Relaxed structures: VCo2NiSi5

In VCo2NiSi5, one Si atom in 20 (site 1 of 5) was replaced by Ge, As or In. All runs used one cell of 36 atoms, in which the atoms and the lattice relaxed.

VCo2NiSi5 (P3m1), relaxed in HSE06:
{"group": "P3m1", "cell": {"a": 3.739, "c": 9.437}, "sites": [["Co", "1b", "1/3", "2/3", 0.3309], ["Co", "1c", "2/3", "1/3", 0.671], ["Ni", "1a", 0, 0, 0.9978], ["Si", "1a", 0, 0, 0.2534], ["Si", "1a", 0, 0, 0.7462], ["Si", "1b", "1/3", "2/3", 0.0882], ["Si", "1b", "1/3", "2/3", 0.5751], ["Si", "1c", "2/3", "1/3", 0.4248], ["V", "1c", "2/3", "1/3", 0.9125]]}

Ge substituting for Si (site 1 of 5) in VCo2NiSi5 (P3m1), 1 in 20, relaxed in r2SCAN:
{"group": "P3m1", "cell": {"a": 7.541, "c": 9.443}, "sites": [["Co", "1b", "1/3", "2/3", 0.6695], ["Co", "1c", "2/3", "1/3", 0.3301], ["Co", "3d", 0.1668, 0.3336, 0.3304], ["Co", "3d", 0.338, 0.169, 0.6676], ["Ge", "1a", 0, 0, 0.7451], ["Ni", "1a", 0, 0, 0.0043], ["Ni", "3d", 0.0004, 0.5002, 0.0011], ["Si", "1a", 0, 0, 0.2554], ["Si", "1b", "1/3", "2/3", 0.423], ["Si", "1b", "1/3", "2/3", 0.9125], ["Si", "1c", "2/3", "1/3", 0.577], ["Si", "3d", 0.0002, 0.5001, 0.745], ["Si", "3d", 0.1683, 0.3366, 0.5764], ["Si", "3d", 0.3335, 0.1668, 0.4231], ["Si", "3d", 0.3364, 0.1682, 0.9134], ["Si", "3d", 0.5, 0.0001, 0.2545], ["V", "1c", "2/3", "1/3", 0.0873], ["V", "3d", 0.1666, 0.3332, 0.0871]]}

Ge substituting for Si (site 1 of 5) in VCo2NiSi5 (P3m1), 1 in 20, relaxed in PBEsol:
{"group": "P3m1", "cell": {"a": 7.53, "c": 9.432}, "sites": [["Co", "1b", "1/3", "2/3", 0.6701], ["Co", "1c", "2/3", "1/3", 0.3302], ["Co", "3d", 0.1668, 0.3336, 0.3304], ["Co", "3d", 0.3381, 0.1691, 0.668], ["Ge", "1a", 0, 0, 0.7452], ["Ni", "1a", 0, 0, 0.0042], ["Ni", "3d", 0.0004, 0.5002, 0.001], ["Si", "1a", 0, 0, 0.2541], ["Si", "1b", "1/3", "2/3", 0.4227], ["Si", "1b", "1/3", "2/3", 0.9138], ["Si", "1c", "2/3", "1/3", 0.5772], ["Si", "3d", 0.0002, 0.5001, 0.7451], ["Si", "3d", 0.1683, 0.3365, 0.5766], ["Si", "3d", 0.3335, 0.1668, 0.4228], ["Si", "3d", 0.3362, 0.1681, 0.9146], ["Si", "3d", 0.5, 0, 0.2531], ["V", "1c", "2/3", "1/3", 0.087], ["V", "3d", 0.1666, 0.3332, 0.0869]]}

Ge substituting for Si (site 1 of 5) in VCo2NiSi5 (P3m1), 1 in 20, relaxed in r2SCAN+rVV10:
{"group": "P3m1", "cell": {"a": 7.526, "c": 9.428}, "sites": [["Co", "1b", "1/3", "2/3", 0.6696], ["Co", "1c", "2/3", "1/3", 0.3301], ["Co", "3d", 0.1668, 0.3336, 0.3303], ["Co", "3d", 0.3379, 0.169, 0.6677], ["Ge", "1a", 0, 0, 0.7453], ["Ni", "1a", 0, 0, 0.0042], ["Ni", "3d", 0.0004, 0.5002, 0.0011], ["Si", "1a", 0, 0, 0.2553], ["Si", "1b", "1/3", "2/3", 0.423], ["Si", "1b", "1/3", "2/3", 0.9125], ["Si", "1c", "2/3", "1/3", 0.5769], ["Si", "3d", 0.0002, 0.5001, 0.7453], ["Si", "3d", 0.1683, 0.3366, 0.5763], ["Si", "3d", 0.3335, 0.1668, 0.4232], ["Si", "3d", 0.3363, 0.1682, 0.9134], ["Si", "3d", 0.5, 0.0001, 0.2544], ["V", "1c", "2/3", "1/3", 0.0873], ["V", "3d", 0.1666, 0.3332, 0.0871]]}

Ge substituting for Si (site 1 of 5) in VCo2NiSi5 (P3m1), 1 in 20, relaxed in HSE06:
{"group": "P3m1", "cell": {"a": 7.495, "c": 9.46}, "sites": [["Co", "1b", "1/3", "2/3", 0.6698], ["Co", "1c", "2/3", "1/3", 0.3286], ["Co", "3d", 0.1668, 0.3337, 0.3288], ["Co", "3d", 0.3382, 0.1691, 0.6679], ["Ge", "1a", 0, 0, 0.7468], ["Ni", "1a", 0, 0, 0.0059], ["Ni", "3d", 0.0004, 0.5002, 0.0027], ["Si", "1a", 0, 0, 0.2547], ["Si", "1b", "1/3", "2/3", 0.4239], ["Si", "1b", "1/3", "2/3", 0.9125], ["Si", "1c", "2/3", "1/3", 0.5739], ["Si", "3d", 0.0003, 0.5001, 0.7467], ["Si", "3d", 0.1681, 0.3363, 0.5735], ["Si", "3d", 0.3336, 0.1668, 0.4242], ["Si", "3d", 0.3364, 0.1682, 0.9134], ["Si", "3d", 0.5001, 0.0002, 0.2537], ["V", "1c", "2/3", "1/3", 0.088], ["V", "3d", 0.1665, 0.3331, 0.0879]]}

As substituting for Si (site 1 of 5) in VCo2NiSi5 (P3m1), 1 in 20, relaxed in r2SCAN:
{"group": "P3m1", "cell": {"a": 7.538, "c": 9.464}, "sites": [["As", "1a", 0, 0, 0.7433], ["Co", "1b", "1/3", "2/3", 0.6688], ["Co", "1c", "2/3", "1/3", 0.3323], ["Co", "3d", 0.1667, 0.3334, 0.3296], ["Co", "3d", 0.3345, 0.1672, 0.6688], ["Ni", "1a", 0, 0, 0.0028], ["Ni", "3d", 0.0007, 0.5003, 0.0019], ["Si", "1a", 0, 0, 0.2541], ["Si", "1b", "1/3", "2/3", 0.4216], ["Si", "1b", "1/3", "2/3", 0.9118], ["Si", "1c", "2/3", "1/3", 0.5797], ["Si", "3d", 0.0002, 0.5001, 0.7449], ["Si", "3d", 0.1696, 0.3392, 0.5736], ["Si", "3d", 0.3332, 0.1666, 0.4232], ["Si", "3d", 0.339, 0.1695, 0.9154], ["Si", "3d", 0.5003, 0.0005, 0.2546], ["V", "1c", "2/3", "1/3", 0.0892], ["V", "3d", 0.1666, 0.3332, 0.0868]]}

As substituting for Si (site 1 of 5) in VCo2NiSi5 (P3m1), 1 in 20, relaxed in PBEsol:
{"group": "P3m1", "cell": {"a": 7.528, "c": 9.455}, "sites": [["As", "1a", 0, 0, 0.7432], ["Co", "1b", "1/3", "2/3", 0.6695], ["Co", "1c", "2/3", "1/3", 0.3322], ["Co", "3d", 0.1667, 0.3335, 0.3297], ["Co", "3d", 0.3349, 0.1675, 0.669], ["Ni", "1a", 0, 0, 0.0035], ["Ni", "3d", 0.0007, 0.5003, 0.0018], ["Si", "1a", 0, 0, 0.2528], ["Si", "1b", "1/3", "2/3", 0.4213], ["Si", "1b", "1/3", "2/3", 0.9132], ["Si", "1c", "2/3", "1/3", 0.5795], ["Si", "3d", 0.0002, 0.5001, 0.7451], ["Si", "3d", 0.1695, 0.339, 0.574], ["Si", "3d", 0.3331, 0.1666, 0.4228], ["Si", "3d", 0.3382, 0.1691, 0.9165], ["Si", "3d", 0.5002, 0.0004, 0.253], ["V", "1c", "2/3", "1/3", 0.0888], ["V", "3d", 0.1666, 0.3331, 0.0866]]}

As substituting for Si (site 1 of 5) in VCo2NiSi5 (P3m1), 1 in 20, relaxed in r2SCAN+rVV10:
{"group": "P3m1", "cell": {"a": 7.523, "c": 9.45}, "sites": [["As", "1a", 0, 0, 0.7436], ["Co", "1b", "1/3", "2/3", 0.6689], ["Co", "1c", "2/3", "1/3", 0.3322], ["Co", "3d", 0.1667, 0.3333, 0.3295], ["Co", "3d", 0.3344, 0.1672, 0.6689], ["Ni", "1a", 0, 0, 0.0027], ["Ni", "3d", 0.0007, 0.5003, 0.0019], ["Si", "1a", 0, 0, 0.2539], ["Si", "1b", "1/3", "2/3", 0.4216], ["Si", "1b", "1/3", "2/3", 0.9118], ["Si", "1c", "2/3", "1/3", 0.5796], ["Si", "3d", 0.0002, 0.5001, 0.7451], ["Si", "3d", 0.1695, 0.3391, 0.5736], ["Si", "3d", 0.3332, 0.1666, 0.4233], ["Si", "3d", 0.3389, 0.1694, 0.9153], ["Si", "3d", 0.5003, 0.0005, 0.2544], ["V", "1c", "2/3", "1/3", 0.0892], ["V", "3d", 0.1666, 0.3332, 0.0868]]}

As substituting for Si (site 1 of 5) in VCo2NiSi5 (P3m1), 1 in 20, relaxed in HSE06:
{"group": "P3m1", "cell": {"a": 7.503, "c": 9.447}, "sites": [["As", "1a", 0, 0, 0.7447], ["Co", "1b", "1/3", "2/3", 0.6689], ["Co", "1c", "2/3", "1/3", 0.3312], ["Co", "3d", 0.1666, 0.3332, 0.328], ["Co", "3d", 0.334, 0.167, 0.6691], ["Ni", "1a", 0, 0, 0.0032], ["Ni", "3d", 0.0006, 0.5003, 0.0032], ["Si", "1a", 0, 0, 0.2535], ["Si", "1b", "1/3", "2/3", 0.4221], ["Si", "1b", "1/3", "2/3", 0.912], ["Si", "1c", "2/3", "1/3", 0.5789], ["Si", "3d", 0.0003, 0.5001, 0.7455], ["Si", "3d", 0.169, 0.3381, 0.5721], ["Si", "3d", 0.3334, 0.1667, 0.4236], ["Si", "3d", 0.339, 0.1695, 0.9155], ["Si", "3d", 0.5004, 0.0008, 0.2541], ["V", "1c", "2/3", "1/3", 0.09], ["V", "3d", 0.1666, 0.3332, 0.0875]]}

In substituting for Si (site 1 of 5) in VCo2NiSi5 (P3m1), 1 in 20, relaxed in r2SCAN:
{"group": "P3m1", "cell": {"a": 7.581, "c": 9.49}, "sites": [["Co", "1b", "1/3", "2/3", 0.6718], ["Co", "1c", "2/3", "1/3", 0.3249], ["Co", "3d", 0.1671, 0.3342, 0.331], ["Co", "3d", 0.3547, 0.1773, 0.6634], ["In", "1a", 0, 0, 0.7488], ["Ni", "1a", 0, 0, 0.0135], ["Ni", "3d", 0.0015, 0.5007, 0.0022], ["Si", "1a", 0, 0, 0.2584], ["Si", "1b", "1/3", "2/3", 0.4236], ["Si", "1b", "1/3", "2/3", 0.9143], ["Si", "1c", "2/3", "1/3", 0.5664], ["Si", "3d", 0.0007, 0.5004, 0.2539], ["Si", "3d", 0.0027, 0.5014, 0.7466], ["Si", "3d", 0.1702, 0.3404, 0.5755], ["Si", "3d", 0.3345, 0.1672, 0.4208], ["Si", "3d", 0.3423, 0.1712, 0.9153], ["V", "1c", "2/3", "1/3", 0.0869], ["V", "3d", 0.1663, 0.3326, 0.0885]]}

In substituting for Si (site 1 of 5) in VCo2NiSi5 (P3m1), 1 in 20, relaxed in PBEsol:
{"group": "P3m1", "cell": {"a": 7.569, "c": 9.472}, "sites": [["Co", "1b", "1/3", "2/3", 0.6724], ["Co", "1c", "2/3", "1/3", 0.3249], ["Co", "3d", 0.167, 0.3341, 0.331], ["Co", "3d", 0.3544, 0.1772, 0.6637], ["In", "1a", 0, 0, 0.7489], ["Ni", "1a", 0, 0, 0.0132], ["Ni", "3d", 0.0015, 0.5008, 0.0021], ["Si", "1a", 0, 0, 0.2573], ["Si", "1b", "1/3", "2/3", 0.4233], ["Si", "1b", "1/3", "2/3", 0.9156], ["Si", "1c", "2/3", "1/3", 0.567], ["Si", "3d", 0.0008, 0.5004, 0.2527], ["Si", "3d", 0.0024, 0.5012, 0.7465], ["Si", "3d", 0.17, 0.3401, 0.5759], ["Si", "3d", 0.3344, 0.1672, 0.4204], ["Si", "3d", 0.3416, 0.1708, 0.9164], ["V", "1c", "2/3", "1/3", 0.0864], ["V", "3d", 0.1664, 0.3329, 0.0882]]}

In substituting for Si (site 1 of 5) in VCo2NiSi5 (P3m1), 1 in 20, relaxed in r2SCAN+rVV10:
{"group": "P3m1", "cell": {"a": 7.563, "c": 9.48}, "sites": [["Co", "1b", "1/3", "2/3", 0.6719], ["Co", "1c", "2/3", "1/3", 0.3246], ["Co", "3d", 0.167, 0.3341, 0.3308], ["Co", "3d", 0.355, 0.1775, 0.6636], ["In", "1a", 0, 0, 0.7487], ["Ni", "1a", 0, 0, 0.0131], ["Ni", "3d", 0.0016, 0.5008, 0.0024], ["Si", "1a", 0, 0, 0.2581], ["Si", "1b", "1/3", "2/3", 0.4236], ["Si", "1b", "1/3", "2/3", 0.9144], ["Si", "1c", "2/3", "1/3", 0.5655], ["Si", "3d", 0.0007, 0.5004, 0.2537], ["Si", "3d", 0.003, 0.5015, 0.7472], ["Si", "3d", 0.1702, 0.3403, 0.5753], ["Si", "3d", 0.3344, 0.1672, 0.4209], ["Si", "3d", 0.3422, 0.1711, 0.9152], ["V", "1c", "2/3", "1/3", 0.0868], ["V", "3d", 0.1663, 0.3326, 0.0885]]}

In substituting for Si (site 1 of 5) in VCo2NiSi5 (P3m1), 1 in 20, relaxed in HSE06:
{"group": "P3m1", "cell": {"a": 7.533, "c": 9.509}, "sites": [["Co", "1b", "1/3", "2/3", 0.6724], ["Co", "1c", "2/3", "1/3", 0.3232], ["Co", "3d", 0.167, 0.3341, 0.3295], ["Co", "3d", 0.3563, 0.1782, 0.6636], ["In", "1a", 0, 0, 0.7501], ["Ni", "1a", 0, 0, 0.0141], ["Ni", "3d", 0.0018, 0.5009, 0.0042], ["Si", "1a", 0, 0, 0.2575], ["Si", "1b", "1/3", "2/3", 0.4246], ["Si", "1b", "1/3", "2/3", 0.9144], ["Si", "1c", "2/3", "1/3", 0.5622], ["Si", "3d", 0.0001, 0.5001, 0.2532], ["Si", "3d", 0.0036, 0.5018, 0.7481], ["Si", "3d", 0.1701, 0.3401, 0.5732], ["Si", "3d", 0.3347, 0.1673, 0.4218], ["Si", "3d", 0.3431, 0.1716, 0.9152], ["V", "1c", "2/3", "1/3", 0.0875], ["V", "3d", 0.1662, 0.3324, 0.0892]]}
